Crystal record: Sr4CaBi2O2 (P4/mmm)

This crystal was derived from Sr5Bi2O2 (P4/mmm) by replacing 20% of the Sr by Ca in an ordered pattern.

VASP relaxed the cell in r2SCAN, with PBE PAW potentials (O, Ca_sv, Sr_sv, Bi_d), a 520 eV cutoff, Gaussian smearing of 0.02 eV. That geometry also served for the hybrid HSE06 (VASP). A copy was also relaxed with PBEsol (VASP).

Computing times, on virtual CPUs of a shared Intel Xeon server
Method | k-points | One run
r2SCAN (VASP) | 5×5×3 | 4 min on 1 CPU
PBEsol (VASP) | 5×5×3 | 2.1 min on 1 CPU
SCAN (VASP) | 5×5×3 | 3.2 min on 2 CPUs
HSE06 (VASP) | 3×3×1 | 70 s on 4 CPUs
One run is the wall time to compute the 9-atom cell from scratch, at fixed geometry with those k-points, plus any analysis of its bands, orbitals and charges, which differs between methods.

Spin-orbit coupling is left out of the properties listed below, though the crystal holds Bi.

data_Sr4CaBi2O2
_symmetry_space_group_name_H-M 'P4/mmm'
_symmetry_Int_Tables_number 123
_cell_length_a 5.073
_cell_length_b 5.073
_cell_length_c 9.859
_cell_angle_alpha 90
_cell_angle_beta 90
_cell_angle_gamma 90
loop_
_atom_site_label
_atom_site_fract_x
_atom_site_fract_y
_atom_site_fract_z
O1 0 0 0.2281
Ca1 0 0 0
Sr1 0 0.5 0.2731
Bi1 0.5 0.5 0
Bi2 0.5 0.5 0.5

At 0 K, PBEsol finds no imaginary vibration at the zone centre. Its r2SCAN energy of mixing from Sr5Bi2O2 and Ca5Bi2O2 in the P4/mmm structure is −14 meV/atom.

Property | Method and value
Band gap (eV) | r2SCAN gives 1.02, HSE06 gives 1.27, PBEsol gives 0.57
Formation energy (eV/atom) | r2SCAN gives −1.979, PBEsol gives −1.801
Volume per atom (Å³) | r2SCAN gives 28.19, PBEsol gives 27.40
Bulk modulus (GPa) | r2SCAN gives 47, PBEsol gives 47
Harmonic-mean electron mass (m_e) | r2SCAN gives 0.194, PBEsol gives 0.135

In r2SCAN the gap is direct; the valence edge is mainly Bi p; the conduction edge is mainly Sr d.